Relaxed structures: Hf2TiO6

In Hf2TiO6, one Ti atom in 4 was replaced by Zr or Sb. All runs used one cell of 36 atoms, in which the atoms and the lattice relaxed.

Hf2TiO6 (P42/mnm), relaxed in r2SCAN:
{"group": "P4_2/mnm", "cell": {"a": 4.756, "c": 9.4}, "sites": [["Hf", "4e", 0, 0, 0.3328], ["O", "4f", 0.2044, 0.7956, 0.5], ["O", "8j", 0.1911, 0.8089, 0.1589], ["Ti", "2a", 0, 0, 0]]}

Hf2TiO6 (P42/mnm), relaxed in PBEsol:
{"group": "P4_2/mnm", "cell": {"a": 4.749, "c": 9.365}, "sites": [["Hf", "4e", 0, 0, 0.3327], ["O", "4f", 0.2044, 0.7956, 0.5], ["O", "8j", 0.1912, 0.8088, 0.1586], ["Ti", "2a", 0, 0, 0]]}

Hf2TiO6 (P42/mnm), relaxed in HISS+SOC:
{"group": "P4_2/mnm", "cell": {"a": 4.73, "c": 9.385}, "sites": [["Hf", "4e", 0, 0, 0.333], ["O", "4f", 0.2049, 0.7951, 0.5], ["O", "8j", 0.1901, 0.8099, 0.1583], ["Ti", "2a", 0, 0, 0]]}

Zr substituting for Ti in Hf2TiO6 (P42/mnm), 1 in 4, relaxed in r2SCAN:
{"group": "Immm", "cell": {"a": 6.757, "b": 6.764, "c": 18.952}, "sites": [["Hf", "4i", 0, 0, 0.1702], ["Hf", "4i", 0, 0, 0.3348], ["Hf", "4j", 0, 0.5, 0.0846], ["Hf", "4j", 0, 0.5, 0.4152], ["O", "4g", 0, 0.3056, 0], ["O", "4h", 0, 0.2977, 0.5], ["O", "8l", 0, 0.3086, 0.3286], ["O", "8l", 0, 0.3092, 0.1709], ["O", "8m", 0.1908, 0, 0.4211], ["O", "8m", 0.1953, 0, 0.0857], ["O", "8m", 0.2045, 0, 0.2521], ["Ti", "2c", 0, 0, 0.5], ["Ti", "4j", 0, 0.5, 0.2499], ["Zr", "2a", 0, 0, 0]]}

Zr substituting for Ti in Hf2TiO6 (P42/mnm), 1 in 4, relaxed in PBEsol:
{"group": "Immm", "cell": {"a": 6.746, "b": 6.751, "c": 18.879}, "sites": [["Hf", "4i", 0, 0, 0.1702], ["Hf", "4i", 0, 0, 0.3349], ["Hf", "4j", 0, 0.5, 0.0848], ["Hf", "4j", 0, 0.5, 0.4153], ["O", "4g", 0, 0.3054, 0], ["O", "4h", 0, 0.2977, 0.5], ["O", "8l", 0, 0.3086, 0.3286], ["O", "8l", 0, 0.3091, 0.1711], ["O", "8m", 0.191, 0, 0.4213], ["O", "8m", 0.1952, 0, 0.0857], ["O", "8m", 0.2045, 0, 0.2522], ["Ti", "2c", 0, 0, 0.5], ["Ti", "4j", 0, 0.5, 0.25], ["Zr", "2a", 0, 0, 0]]}

Zr substituting for Ti in Hf2TiO6 (P42/mnm), 1 in 4, relaxed in HSE06:
{"group": "Immm", "cell": {"a": 6.75, "b": 6.757, "c": 18.946}, "sites": [["Hf", "4i", 0, 0, 0.1701], ["Hf", "4i", 0, 0, 0.3347], ["Hf", "4j", 0, 0.5, 0.0846], ["Hf", "4j", 0, 0.5, 0.4152], ["O", "4g", 0, 0.3054, 0], ["O", "4h", 0, 0.2976, 0.5], ["O", "8l", 0, 0.3094, 0.3284], ["O", "8l", 0, 0.3101, 0.1712], ["O", "8m", 0.1899, 0, 0.4213], ["O", "8m", 0.1946, 0, 0.0855], ["O", "8m", 0.2046, 0, 0.252], ["Ti", "2c", 0, 0, 0.5], ["Ti", "4j", 0, 0.5, 0.2499], ["Zr", "2a", 0, 0, 0]]}

Zr substituting for Ti in Hf2TiO6 (P42/mnm), 1 in 4, relaxed in HISS+SOC:
{"group": "Immm", "cell": {"a": 6.721, "b": 6.728, "c": 18.923}, "sites": [["Hf", "4i", 0, 0, 0.1702], ["Hf", "4i", 0, 0, 0.3346], ["Hf", "4j", 0, 0.5, 0.0845], ["Hf", "4j", 0, 0.5, 0.4151], ["O", "4g", 0, 0.3055, 0], ["O", "4h", 0, 0.2973, 0.5], ["O", "8l", 0, 0.3096, 0.3283], ["O", "8l", 0, 0.3102, 0.1712], ["O", "8m", 0.1897, 0, 0.4213], ["O", "8m", 0.1945, 0, 0.0855], ["O", "8m", 0.205, 0, 0.252], ["Ti", "2c", 0, 0, 0.5], ["Ti", "4j", 0, 0.5, 0.2498], ["Zr", "2a", 0, 0, 0]]}

Sb substituting for Ti in Hf2TiO6 (P42/mnm), 1 in 4, relaxed in r2SCAN:
{"group": "Immm", "cell": {"a": 6.751, "b": 6.754, "c": 18.977}, "sites": [["Hf", "4i", 0, 0, 0.171], ["Hf", "4i", 0, 0, 0.3352], ["Hf", "4j", 0, 0.5, 0.0841], ["Hf", "4j", 0, 0.5, 0.4144], ["O", "4e", 0.197, 0.5, 0.5], ["O", "4f", 0.2016, 0.5, 0], ["O", "8l", 0, 0.1913, 0.4207], ["O", "8l", 0, 0.1938, 0.0846], ["O", "8l", 0, 0.2045, 0.2519], ["O", "8m", 0.1911, 0.5, 0.171], ["O", "8m", 0.1912, 0.5, 0.3291], ["Sb", "2a", 0, 0, 0], ["Ti", "2c", 0, 0, 0.5], ["Ti", "4j", 0, 0.5, 0.2496]]}

Sb substituting for Ti in Hf2TiO6 (P42/mnm), 1 in 4, relaxed in PBEsol:
{"group": "Immm", "cell": {"a": 6.746, "b": 6.749, "c": 18.925}, "sites": [["Hf", "4i", 0, 0, 0.1713], ["Hf", "4i", 0, 0, 0.3353], ["Hf", "4j", 0, 0.5, 0.0844], ["Hf", "4j", 0, 0.5, 0.4143], ["O", "4e", 0.1941, 0.5, 0.5], ["O", "4f", 0.2018, 0.5, 0], ["O", "8l", 0, 0.191, 0.4212], ["O", "8l", 0, 0.1953, 0.0862], ["O", "8l", 0, 0.2048, 0.2525], ["O", "8m", 0.1911, 0.5, 0.3288], ["O", "8m", 0.1913, 0.5, 0.1714], ["Sb", "2a", 0, 0, 0], ["Ti", "2c", 0, 0, 0.5], ["Ti", "4j", 0, 0.5, 0.2497]]}

Sb substituting for Ti in Hf2TiO6 (P42/mnm), 1 in 4, relaxed in HSE06:
{"group": "Immm", "cell": {"a": 6.75, "b": 6.751, "c": 18.981}, "sites": [["Hf", "4i", 0, 0, 0.1709], ["Hf", "4i", 0, 0, 0.3349], ["Hf", "4j", 0, 0.5, 0.0844], ["Hf", "4j", 0, 0.5, 0.4147], ["O", "4e", 0.1951, 0.5, 0.5], ["O", "4f", 0.2021, 0.5, 0], ["O", "8l", 0, 0.19, 0.4213], ["O", "8l", 0, 0.1944, 0.0857], ["O", "8l", 0, 0.2048, 0.2523], ["O", "8m", 0.1901, 0.5, 0.3288], ["O", "8m", 0.1904, 0.5, 0.1716], ["Sb", "2a", 0, 0, 0], ["Ti", "2c", 0, 0, 0.5], ["Ti", "4j", 0, 0.5, 0.2498]]}
